Crystal record: Ni7PdIn4 (P-6m2)

Ni7PdIn4 was modelled from Ni7CuIn4 (P-6m2; itself made from Ni2In by substitution) by replacing Cu by Pd.

Structure relaxed by r2SCAN in the program VASP. Relaxed separately: the machine-learned potential MACE-MPA-0.

Computing times, on virtual CPUs of a shared Intel Xeon server
Method | k-points | One run
r2SCAN (VASP) | 9×9×3 | 3.5 min on 16 CPUs
TASK (VASP) | 9×9×3 | 21 min on 6 CPUs
MACE-MPA-0 | n/a | 1 s on 1 CPU
One run is the wall time to compute the 12-atom cell from scratch, at fixed geometry with those k-points, plus any analysis of its bands, orbitals and charges, which differs between methods.

A machine-learned potential finds that this structure, once disturbed, distorts and gains at least 48 meV per atom. The properties listed below are for a state with no moment on Ni. The density of states is a broadened average over interpolated bands, and can be 20% or more from the value at the Fermi level itself.

The crystal is hexagonal (P-6m2). Its primitive cell in POSCAR format:
Ni7PdIn4
1.0
4.3252 0 0
-2.1626 3.7458 0
0 0 10.5007
Ni Pd In
7 1 4
Direct
0 0 0.8674
0 0 0.6234
0.3333 0.6667 0.7508
0 0 0.3766
0 0 0.1326
0.6667 0.3333 0.5
0.3333 0.6667 0.2492
0.6667 0.3333 0
0.6667 0.3333 0.743
0.3333 0.6667 0
0.6667 0.3333 0.257
0.3333 0.6667 0.5

Property | r2SCAN | MACE-MPA-0
Formation energy (eV/atom) | −0.046 | −0.057
Volume per atom (Å³) | 14.18 | 14.64
Density of states within 0.4 eV of E_F (states/eV per atom) | 0.78 | n/a

It has no band gap in r2SCAN, and the states at the Fermi level are mainly Ni d.

At 0 K, MACE-MPA-0 finds it unstable against strain.